Relaxed structures: HfSn2S5Se

In a sheet of HfSn2S5Se, a fraction x of the S atoms was replaced by Te. Every composition used one cell of 9 atoms with 5 of these sites, and the atoms and the in-plane lattice relaxed.

A sheet of HfSn2S5Se, relaxed in PBEsol (VASP):
9
Lattice="9.7167 0.002 0 -0.686 3.5841 0 0 0 16.0964" pbc="T T F"
S 4.139 0.792 6.544
S 0.675 1.987 6.494
S 6.932 3.184 6.499
Hf 0.004 0.001 7.928
Sn 6.272 1.2 7.973
Sn 2.755 2.385 8.005
S 2.031 0.389 9.441
S 8.416 1.611 9.39
Se 4.899 2.795 9.613

A sheet of HfSn2TeS4Se, relaxed in PBEsol (VASP):
9
Lattice="10.0344 0.0568 0 -0.6882 3.5958 0 0 0 16.2165" pbc="T T F"
S 7.119 3.226 6.478
S 4.316 0.826 6.638
S 0.807 2.018 6.562
Hf 9.244 3.633 7.728
Sn 6.503 1.245 8.046
Sn 2.966 2.432 8.106
S 8.7 1.665 9.274
Se 5.132 2.846 9.684
Te 1.945 0.372 9.862

A sheet of HfSn2Te3S2Se, relaxed in PBEsol (VASP):
9
Lattice="10.4934 0.1161 0 -0.6988 3.6509 0 0 0 16.3657" pbc="T T F"
Te 7.748 3.375 6.194
Te 4.399 0.842 6.287
S 0.722 2.03 6.887
Sn 6.774 1.296 8.007
Hf 0.015 0.003 8.228
Sn 2.989 2.464 8.237
S 8.954 1.714 9.453
Se 5.386 2.923 9.612
Te 2.192 0.42 10.114

A sheet of HfSn2Te4SSe, relaxed in PBEsol (VASP):
9
Lattice="10.7965 0.1534 0 -0.7064 3.6907 0 0 0 16.4402" pbc="T T F"
Te 7.796 3.405 6.326
Te 4.63 0.886 6.484
S 0.871 2.08 6.601
Hf 0.152 0.029 7.71
Sn 6.939 1.328 8.288
Sn 3.185 2.523 8.413
Te 9.413 1.802 9.704
Se 5.436 2.953 9.863
Te 1.939 0.371 9.951

A sheet of HfSn2Te5Se, relaxed in PBEsol (VASP):
9
Lattice="10.8586 0.1198 0 -0.7232 3.7786 0 0 0 16.5148" pbc="T T F"
Te 4.699 0.899 6.17
Te 8.172 3.523 6.507
Te 0.575 2.069 6.648
Sn 6.935 1.327 8.038
Sn 3.158 2.563 8.034
Hf 10.128 3.897 8.601
Se 5.427 2.997 9.549
Te 2.435 0.466 9.972
Te 9.147 1.751 10.144
